Relaxed structures: CrCo7

One point defect at a time was put into CrCo7: Co-on-Cr antisite; Co vacancy (next to 10 Co and 2 Cr). The perfect cell has 32 atoms. Its lattice was held, and the atoms relaxed.

CrCo7 (Fm-3m), spin-polarized, relaxed in PBEsol (doubtful):
{"group": "Fm-3m", "cell": {"a": 6.927}, "sites": [["Co", "4b", 0, 0, 0.5], ["Co", "24d", 0, 0.25, 0.25], ["Cr", "4a", 0, 0, 0]]}

A neutral Co-on-Cr antisite in CrCo7 (Fm-3m), 32-atom cell, spin-polarized, relaxed in PBEsol (doubtful):
{"group": "Pm-3m", "cell": {"a": 6.927}, "sites": [["Co", "1a", 0, 0, 0], ["Co", "1b", 0.5, 0.5, 0.5], ["Co", "3d", 0, 0, 0.5], ["Co", "12i", 0, 0.2499, 0.2499], ["Co", "12j", 0.2503, 0.2503, 0.5], ["Cr", "3c", 0, 0.5, 0.5]]}

A neutral Co vacancy (next to 10 Co and 2 Cr) in CrCo7 (Fm-3m), 32-atom cell, spin-polarized, relaxed in PBEsol (doubtful):
{"group": "Cmmm", "cell": {"a": 9.796, "b": 9.796, "c": 6.927}, "sites": [["Co", "2b", 0, 0.5, 0], ["Co", "2c", 0, 0.5, 0.5], ["Co", "2d", 0, 0, 0.5], ["Co", "4e", 0.25, 0.25, 0], ["Co", "4f", 0.25, 0.25, 0.5], ["Co", "4h", 0.2491, 0.5, 0.5], ["Co", "4i", 0, 0.2429, 0], ["Co", "16r", 0.1244, 0.1234, 0.2483], ["Co", "16r", 0.1247, 0.3747, 0.2493], ["Cr", "4g", 0.2423, 0, 0], ["Cr", "4j", 0, 0.2514, 0.5]]}
